Relaxed structures: Ga2AlP3

One point defect at a time was put into Ga2AlP3: Al vacancy (site 2 of 2); Ga vacancy (site 3 of 4); Al-on-Ga antisite (site 3 of 4). The perfect cell has 48 atoms. Its lattice was held, and the atoms relaxed.

A neutral Al vacancy (site 2 of 2) in Ga2AlP3 (P3m1), 48-atom cell, spin-polarized, relaxed in PBEsol:
{"group": "P3m1", "cell": {"a": 7.709, "c": 18.87}, "sites": [["Al", "1c", "2/3", "1/3", 0.4986], ["Al", "3d", 0.1666, 0.3331, 0.4994], ["Al", "3d", 0.5012, 0.0025, 0.1674], ["Ga", "1a", 0, 0, 0.6672], ["Ga", "1b", "1/3", "2/3", 0.3321], ["Ga", "1b", "1/3", "2/3", 0.8363], ["Ga", "1c", "2/3", "1/3", 0.0006], ["Ga", "3d", 0.0003, 0.5001, 0.6674], ["Ga", "3d", 0.1641, 0.3283, 0.003], ["Ga", "3d", 0.3312, 0.1656, 0.3287], ["Ga", "3d", 0.3332, 0.1666, 0.8343], ["P", "1a", 0, 0, 0.0488], ["P", "1a", 0, 0, 0.5418], ["P", "1b", "1/3", "2/3", 0.2075], ["P", "1b", "1/3", "2/3", 0.7101], ["P", "1c", "2/3", "1/3", 0.3721], ["P", "1c", "2/3", "1/3", 0.8754], ["P", "3d", 0.0002, 0.5001, 0.0417], ["P", "3d", 0.1656, 0.3312, 0.8767], ["P", "3d", 0.1662, 0.3325, 0.3738], ["P", "3d", 0.3174, 0.1587, 0.2045], ["P", "3d", 0.333, 0.1665, 0.709], ["P", "3d", 0.5, 0.0001, 0.5418]]}

A neutral Ga vacancy (site 3 of 4) in Ga2AlP3 (P3m1), 48-atom cell, spin-polarized, relaxed in PBEsol:
{"group": "P3m1", "cell": {"a": 7.709, "c": 18.87}, "sites": [["Al", "1a", 0, 0, 0.1665], ["Al", "1c", "2/3", "1/3", 0.5013], ["Al", "3d", 0.0005, 0.5003, 0.1668], ["Al", "3d", 0.1631, 0.3263, 0.5043], ["Ga", "1b", "1/3", "2/3", 0.3367], ["Ga", "1b", "1/3", "2/3", 0.8318], ["Ga", "1c", "2/3", "1/3", 0.9976], ["Ga", "3d", 0.1666, 0.3332, 0.9984], ["Ga", "3d", 0.3313, 0.1656, 0.829], ["Ga", "3d", 0.3329, 0.1665, 0.3343], ["Ga", "3d", 0.5018, 0.0037, 0.6675], ["P", "1a", 0, 0, 0.0406], ["P", "1a", 0, 0, 0.5521], ["P", "1b", "1/3", "2/3", 0.2101], ["P", "1b", "1/3", "2/3", 0.7073], ["P", "1c", "2/3", "1/3", 0.3754], ["P", "1c", "2/3", "1/3", 0.8718], ["P", "3d", 0.0004, 0.5002, 0.5423], ["P", "3d", 0.1655, 0.3309, 0.3773], ["P", "3d", 0.1664, 0.3327, 0.8734], ["P", "3d", 0.3179, 0.1589, 0.7046], ["P", "3d", 0.3331, 0.1665, 0.2086], ["P", "3d", 0.5, 0, 0.0406]]}

A neutral Al-on-Ga antisite (site 3 of 4) in Ga2AlP3 (P3m1), 48-atom cell, relaxed in PBEsol:
{"group": "P3m1", "cell": {"a": 7.709, "c": 18.87}, "sites": [["Al", "1a", 0, 0, 0.5003], ["Al", "1b", "1/3", "2/3", 0.1665], ["Al", "1b", "1/3", "2/3", 0.667], ["Al", "3d", 0.3333, 0.1667, 0.1665], ["Al", "3d", 0.5001, 0.0003, 0.5002], ["Ga", "1a", 0, 0, 0.9997], ["Ga", "1c", "2/3", "1/3", 0.3331], ["Ga", "1c", "2/3", "1/3", 0.8335], ["Ga", "3d", 0.1665, 0.333, 0.8336], ["Ga", "3d", 0.1667, 0.3333, 0.3332], ["Ga", "3d", 0.3332, 0.1666, 0.6673], ["Ga", "3d", 0.5, 0, 0.9995], ["P", "1a", 0, 0, 0.375], ["P", "1a", 0, 0, 0.8751], ["P", "1b", "1/3", "2/3", 0.0411], ["P", "1b", "1/3", "2/3", 0.5417], ["P", "1c", "2/3", "1/3", 0.2081], ["P", "1c", "2/3", "1/3", 0.7087], ["P", "3d", 0.1665, 0.3331, 0.7087], ["P", "3d", 0.1667, 0.3333, 0.2082], ["P", "3d", 0.3333, "1/6", 0.5421], ["P", "3d", 0.3334, 0.1667, 0.0412], ["P", "3d", 0.5, 0, 0.8748], ["P", "3d", 0.5001, 0.0002, 0.3749]]}
